Relaxed structures: TiPtS3Te

The amount of As in TiPtS3Te was varied, by putting it in place of one S atom (site 3 of 3) in cells of 24 and 12 atoms. In each cell the atoms and the lattice relaxed.

As substituting for S (site 3 of 3) in TiPtS3Te (P3m1), 8.33% As, relaxed in r2SCAN+D3(BJ) (VASP):
{"group": "P3m1", "cell": {"a": 7.118, "c": 11.456}, "sites": [["As", "1a", 0, 0, 0.3597], ["Pt", "1b", "1/3", "2/3", 0.4742], ["Pt", "3d", 0.3456, 0.1728, 0.4707], ["S", "1a", 0, 0, 0.8968], ["S", "1c", "2/3", "1/3", 0.1324], ["S", "3d", 0.0015, 0.5008, 0.8986], ["S", "3d", 0.0021, 0.501, 0.3613], ["S", "3d", 0.1653, 0.3307, 0.1344], ["Te", "1c", "2/3", "1/3", 0.6453], ["Te", "3d", 0.1634, 0.3269, 0.6111], ["Ti", "1b", "1/3", "2/3", 0.016], ["Ti", "3d", 0.3329, 0.1665, 0.0157]]}

As substituting for S (site 3 of 3) in TiPtS3Te (P3m1), 8.33% As, relaxed in rev-vdW-DF2 (VASP):
{"group": "P3m1", "cell": {"a": 7.102, "c": 11.406}, "sites": [["As", "1a", 0, 0, 0.3547], ["Pt", "1b", "1/3", "2/3", 0.4722], ["Pt", "3d", 0.3481, 0.1741, 0.4686], ["S", "1a", 0, 0, 0.8959], ["S", "1c", "2/3", "1/3", 0.136], ["S", "3d", 0.0012, 0.5006, 0.8976], ["S", "3d", 0.0027, 0.5014, 0.3569], ["S", "3d", 0.1653, 0.3306, 0.1379], ["Te", "1c", "2/3", "1/3", 0.6494], ["Te", "3d", 0.1632, 0.3264, 0.6143], ["Ti", "1b", "1/3", "2/3", 0.0161], ["Ti", "3d", 0.3328, 0.1664, 0.0166]]}

As substituting for S (site 3 of 3) in TiPtS3Te (P3m1), 16.7% As, relaxed in r2SCAN+D3(BJ) (VASP):
12
Lattice="1.7832 -3.0887 0 -3.5665 0 0 0 0 -22.8485" pbc="T T T"
S 0 -2.059 -21.621
Te 0 0 -18.535
Pt -1.783 -1.03 -16.948
S 0 -2.059 -15.672
S 0 0 -12.965
Ti -1.783 -1.03 -11.635
S 0 -2.059 -10.28
Te 0 0 -7.126
Pt -1.783 -1.03 -5.314
As 0 -2.059 -3.984
S 0 0 -1.481
Ti -1.783 -1.03 -0.106

As substituting for S (site 3 of 3) in TiPtS3Te (P3m1), 16.7% As, relaxed in rev-vdW-DF2 (VASP):
12
Lattice="1.7783 -3.0801 0 -3.5566 0 0 0 0 -22.7534" pbc="T T T"
S 0 -2.053 -21.483
Te 0 0 -18.481
Pt -1.778 -1.027 -16.836
S 0 -2.053 -15.547
S 0 0 -12.978
Ti -1.778 -1.027 -11.619
S 0 -2.053 -10.254
Te 0 0 -7.168
Pt -1.778 -1.027 -5.296
As 0 -2.053 -3.917
S 0 0 -1.482
Ti -1.778 -1.027 -0.082
